YHfP2 (R-3m)

The starting structure is a calculated one from the Alexandria database (agm003615754).

r2SCAN: meta-GGA DFT (our DFT code), gave the structure
HSE06: hybrid DFT (our DFT code), relaxed for itself

Computing times, on virtual CPUs of a shared AMD EPYC server
Method | k-points | One run
r2SCAN (our DFT code) | 11×11×11 | 42 s on 1 CPU
r2SCAN+SOC (our DFT code) | 11×11×11 | 71 s on 1 CPU
rMS-RPBEl (VASP) | 11×11×11 | not given
HSE06 (our DFT code) | 9×9×9 | 25 s on 6 CPUs
One run is the wall time to compute the 4-atom cell from scratch, at fixed geometry with those k-points, plus any analysis of its bands, orbitals and charges, which differs between methods.

The formation energy's elemental references include orthorhombic P. The plasma energy is the unscreened one, from the bands' slopes on the Fermi surface, which was sampled on a fine grid of its own, and not on the k-mesh. It is not the plasmon's energy, which is shifted by transitions between bands. Among metals that have been measured, Drude fits to optical data mostly come within 10% of such values for simple and noble metals. They are up to about 40% lower for transition metals and their compounds, and lower still for strongly correlated ones. The mean over directions is a root mean square. Spin-orbit coupling can matter with Hf: in tests on metals with 5d elements, it lowered the plasma energy by 5% typically and 17% at most. The resistivity is only the part that phonons cause in a perfect, ordered crystal, by the Boltzmann equation with harmonic phonons and no thermal expansion. In tests, half of 74 compounds measured 1.1 to 2 times r2SCAN's value, or 1.2 to 2.1 times PBEsol's, in part from their defects. A quarter measured more, carbides often several times as much, and a few about a third less than was computed. Spin-orbit coupling is left out, and can matter with Hf: in tests with Ta, W, Re, Ir and Pt, leaving it out put the resistivity 4 to 36% low. The mean over directions is the inverse of the mean conductivity, and is near a polycrystal's value. HSE06 tends to make a metal's bands too wide and its moments too large, so a GGA is often nearer to measurement.

data_YHfP2
_symmetry_space_group_name_H-M 'R-3m'
_symmetry_Int_Tables_number 166
_cell_length_a 3.827
_cell_length_b 3.827
_cell_length_c 18.971
_cell_angle_alpha 90
_cell_angle_beta 90
_cell_angle_gamma 120
loop_
_atom_site_label
_atom_site_fract_x
_atom_site_fract_y
_atom_site_fract_z
P1 0 0 0.2437
Y1 0 0 0
Hf1 0 0 0.5

Method | Formation energy (eV/atom) | Volume per atom (Å³) | Resistivity from phonons at 300 K (mean over directions), in μΩ cm | Drude plasma energy (mean over directions), in eV
r2SCAN | −1.651 | 20.05 | 18.7 | 5.26
HSE06 | −1.639 | 19.91 | n/a | n/a

It has no band gap in r2SCAN, and the states at the Fermi level are mainly Hf d and Y d. It has none in HSE06 either.

At 0 K, r2SCAN finds no imaginary vibration in a supercell of 256 atoms.